Relaxed structures: MgLaAu2Zn2

In MgLaAu2Zn2, every Au atom was replaced by Ni, Cu, Ag or Pt. Each began in the structure of MgLaAu2Zn2, and the atoms and the lattice relaxed within its symmetry.

MgLaAu2Zn2 (P-3m1), relaxed in vdW-DF2 (VASP):
{"group": "P-3m1", "cell": {"a": 4.691, "c": 7.21}, "sites": [["Au", "2d", "1/3", "2/3", 0.281], ["La", "1a", 0, 0, 0], ["Mg", "1b", 0, 0, 0.5], ["Zn", "2d", "1/3", "2/3", 0.7092]]}

MgLaAu2Zn2 (P-3m1), relaxed in rev-vdW-DF2 (VASP):
{"group": "P-3m1", "cell": {"a": 4.516, "c": 6.932}, "sites": [["Au", "2d", "1/3", "2/3", 0.2872], ["La", "1a", 0, 0, 0], ["Mg", "1b", 0, 0, 0.5], ["Zn", "2d", "1/3", "2/3", 0.6991]]}

MgLaAu2Zn2 (P-3m1), relaxed in HSE06 (our DFT code):
{"group": "P-3m1", "cell": {"a": 4.542, "c": 6.973}, "sites": [["Au", "2d", "1/3", "2/3", 0.287], ["La", "1a", 0, 0, 0], ["Mg", "1b", 0, 0, 0.5], ["Zn", "2d", "1/3", "2/3", 0.6943]]}

MgLaNi2Zn2 (P-3m1), relaxed in PBEsol (our DFT code):
{"group": "P-3m1", "cell": {"a": 4.224, "c": 6.672}, "sites": [["La", "1a", 0, 0, 0], ["Mg", "1b", 0, 0, 0.5], ["Ni", "2d", "1/3", "2/3", 0.303], ["Zn", "2d", "1/3", "2/3", 0.6856]]}

MgLaNi2Zn2 (P-3m1), relaxed in rev-vdW-DF2 (VASP):
{"group": "P-3m1", "cell": {"a": 4.259, "c": 6.734}, "sites": [["La", "1a", 0, 0, 0], ["Mg", "1b", 0, 0, 0.5], ["Ni", "2d", "1/3", "2/3", 0.3005], ["Zn", "2d", "1/3", "2/3", 0.6862]]}

MgLaNi2Zn2 (P-3m1), relaxed in HSE06 (our DFT code):
{"group": "P-3m1", "cell": {"a": 4.301, "c": 6.703}, "sites": [["La", "1a", 0, 0, 0], ["Mg", "1b", 0, 0, 0.5], ["Ni", "2d", "1/3", "2/3", 0.3057], ["Zn", "2d", "1/3", "2/3", 0.6836]]}

MgLaCu2Zn2 (P-3m1), relaxed in r2SCAN (our DFT code):
{"group": "P-3m1", "cell": {"a": 4.299, "c": 6.991}, "sites": [["Cu", "2d", "1/3", "2/3", 0.3132], ["La", "1a", 0, 0, 0], ["Mg", "1b", 0, 0, 0.5], ["Zn", "2d", "1/3", "2/3", 0.6916]]}

MgLaCu2Zn2 (P-3m1), relaxed in PBEsol (our DFT code):
{"group": "P-3m1", "cell": {"a": 4.289, "c": 6.83}, "sites": [["Cu", "2d", "1/3", "2/3", 0.3054], ["La", "1a", 0, 0, 0], ["Mg", "1b", 0, 0, 0.5], ["Zn", "2d", "1/3", "2/3", 0.6945]]}

MgLaCu2Zn2 (P-3m1), relaxed in rev-vdW-DF2 (VASP):
{"group": "P-3m1", "cell": {"a": 4.334, "c": 6.879}, "sites": [["Cu", "2d", "1/3", "2/3", 0.303], ["La", "1a", 0, 0, 0], ["Mg", "1b", 0, 0, 0.5], ["Zn", "2d", "1/3", "2/3", 0.6976]]}

MgLaCu2Zn2 (P-3m1), relaxed in HSE06 (our DFT code):
{"group": "P-3m1", "cell": {"a": 4.412, "c": 6.842}, "sites": [["Cu", "2d", "1/3", "2/3", 0.3042], ["La", "1a", 0, 0, 0], ["Mg", "1b", 0, 0, 0.5], ["Zn", "2d", "1/3", "2/3", 0.6966]]}

MgLaAg2Zn2 (P-3m1), relaxed in PBEsol (our DFT code):
{"group": "P-3m1", "cell": {"a": 4.51, "c": 6.892}, "sites": [["Ag", "2d", "1/3", "2/3", 0.3055], ["La", "1a", 0, 0, 0], ["Mg", "1b", 0, 0, 0.5], ["Zn", "2d", "1/3", "2/3", 0.7127]]}

MgLaAg2Zn2 (P-3m1), relaxed in rev-vdW-DF2 (VASP):
{"group": "P-3m1", "cell": {"a": 4.556, "c": 6.936}, "sites": [["Ag", "2d", "1/3", "2/3", 0.3042], ["La", "1a", 0, 0, 0], ["Mg", "1b", 0, 0, 0.5], ["Zn", "2d", "1/3", "2/3", 0.7169]]}

MgLaAg2Zn2 (P-3m1), relaxed in HSE06 (our DFT code):
{"group": "P-3m1", "cell": {"a": 4.612, "c": 6.961}, "sites": [["Ag", "2d", "1/3", "2/3", 0.3032], ["La", "1a", 0, 0, 0], ["Mg", "1b", 0, 0, 0.5], ["Zn", "2d", "1/3", "2/3", 0.7133]]}

MgLaPt2Zn2 (P-3m1), relaxed in PBEsol (our DFT code):
{"group": "P-3m1", "cell": {"a": 4.384, "c": 6.768}, "sites": [["La", "1a", 0, 0, 0], ["Mg", "1b", 0, 0, 0.5], ["Pt", "2d", "1/3", "2/3", 0.287], ["Zn", "2d", "1/3", "2/3", 0.6835]]}

MgLaPt2Zn2 (P-3m1), relaxed in vdW-DF2 (VASP):
{"group": "P-3m1", "cell": {"a": 4.551, "c": 7.114}, "sites": [["La", "1a", 0, 0, 0], ["Mg", "1b", 0, 0, 0.5], ["Pt", "2d", "1/3", "2/3", 0.2803], ["Zn", "2d", "1/3", "2/3", 0.6839]]}

MgLaPt2Zn2 (P-3m1), relaxed in rev-vdW-DF2 (VASP):
{"group": "P-3m1", "cell": {"a": 4.419, "c": 6.817}, "sites": [["La", "1a", 0, 0, 0], ["Mg", "1b", 0, 0, 0.5], ["Pt", "2d", "1/3", "2/3", 0.2855], ["Zn", "2d", "1/3", "2/3", 0.6844]]}

MgLaPt2Zn2 (P-3m1), relaxed in HSE06 (our DFT code):
{"group": "P-3m1", "cell": {"a": 4.431, "c": 6.859}, "sites": [["La", "1a", 0, 0, 0], ["Mg", "1b", 0, 0, 0.5], ["Pt", "2d", "1/3", "2/3", 0.2898], ["Zn", "2d", "1/3", "2/3", 0.6821]]}

MgLaCu2Zn2 (P-3m1), held on the lattice of MgLaAu2Zn2, relaxed in r2SCAN (our DFT code):
{"group": "P-3m1", "cell": {"a": 4.486, "c": 7.053}, "sites": [["Cu", "2d", "1/3", "2/3", 0.3114], ["La", "1a", 0, 0, 0], ["Mg", "1b", 0, 0, 0.5], ["Zn", "2d", "1/3", "2/3", 0.6916]]}

MgLaCu2Zn2 (P-3m1), held on the lattice of MgLaAu2Zn2, relaxed in PBEsol (our DFT code):
{"group": "P-3m1", "cell": {"a": 4.474, "c": 6.894}, "sites": [["Cu", "2d", "1/3", "2/3", 0.3051], ["La", "1a", 0, 0, 0], ["Mg", "1b", 0, 0, 0.5], ["Zn", "2d", "1/3", "2/3", 0.6951]]}

MgLaCu2Zn2 (P-3m1), held on the lattice of MgLaAu2Zn2, relaxed in rev-vdW-DF2 (VASP):
{"group": "P-3m1", "cell": {"a": 4.516, "c": 6.932}, "sites": [["Cu", "2d", "1/3", "2/3", 0.3014], ["La", "1a", 0, 0, 0], ["Mg", "1b", 0, 0, 0.5], ["Zn", "2d", "1/3", "2/3", 0.6992]]}

MgLaCu2Zn2 (P-3m1), held on the lattice of MgLaAu2Zn2, relaxed in HSE06 (our DFT code):
{"group": "P-3m1", "cell": {"a": 4.542, "c": 6.973}, "sites": [["Cu", "2d", "1/3", "2/3", 0.3043], ["La", "1a", 0, 0, 0], ["Mg", "1b", 0, 0, 0.5], ["Zn", "2d", "1/3", "2/3", 0.6975]]}
